Relaxed structures: LiBaH3

In LiBaH3, every Ba atom was replaced by Sr or Pb. Each began in the structure of LiBaH3, and the atoms and the lattice relaxed within its symmetry.

LiBaH3 (Pm-3m), relaxed in PBEsol (GPAW):
{"group": "Pm-3m", "cell": {"a": 3.958}, "sites": [["Ba", "1a", 0, 0, 0], ["H", "3c", 0, 0.5, 0.5], ["Li", "1b", 0.5, 0.5, 0.5]]}

LiSrH3 (Pm-3m), relaxed in PBEsol (GPAW):
{"group": "Pm-3m", "cell": {"a": 3.766}, "sites": [["H", "3c", 0, 0.5, 0.5], ["Li", "1b", 0.5, 0.5, 0.5], ["Sr", "1a", 0, 0, 0]]}

LiPbH3 (Pm-3m), held on the lattice of LiBaH3, relaxed in PBEsol (GPAW):
{"group": "Pm-3m", "cell": {"a": 3.958}, "sites": [["H", "3c", 0, 0.5, 0.5], ["Li", "1b", 0.5, 0.5, 0.5], ["Pb", "1a", 0, 0, 0]]}
